Crystal record: BSb3N4 (P-43m)

This crystal was derived from GaAl3N4 (P-43m) by replacing Ga by B, then replacing Al by Sb.

The geometry is from PBE (VASP, 520 eV cutoff) under symmetry constraints. Values from the machine-learned potential PET-OMat-S and rVV10 (Quantum ESPRESSO) follow a separate relaxation.

Computing times, on virtual CPUs of a shared server
Method | k-points | One run
PBE (VASP) | 9×9×9 | not given
rVV10 (Quantum ESPRESSO) | 9×9×9 | 85 s on 2 CPUs
rSCAN (GPAW) | 9×9×9 | not given
PET-OMat-S | n/a | under 1 s on 1 CPU
One run is the wall time to compute the 8-atom cell from scratch, at fixed geometry with those k-points, plus any analysis of its bands, orbitals and charges, which differs between methods.

A machine-learned potential finds that this structure, once disturbed, distorts and gains at least 296 meV per atom. The density of states is a broadened average over interpolated bands, and can be 20% or more from the value at the Fermi level itself.

Property | Method and value
Formation energy (eV/atom) | PBE gives 0.587, PET-OMat-S gives 0.580
Volume per atom (Å³) | PBE gives 14.06, PET-OMat-S gives 14.25, rVV10 gives 14.58
Density of states at E_F (states/eV per atom) | PBE gives 0.59, rVV10 gives 0.62

It has no band gap in PBE.

At 0 K, PET-OMat-S finds it unstable, with imaginary vibration at the zone centre (down to 143i cm⁻¹). In PBE it is unstable against its elements.

The crystal is cubic (P-43m). Its primitive cell in POSCAR format:
BSb3N4
1.0
4.8266 0 0
0 4.8266 0
0 0 4.8266
N Sb B
4 3 1
Direct
0.8143 0.8143 0.1857
0.8143 0.1857 0.8143
0.1857 0.8143 0.8143
0.1857 0.1857 0.1857
0.5 0.5 0
0.5 0 0.5
0 0.5 0.5
0 0 0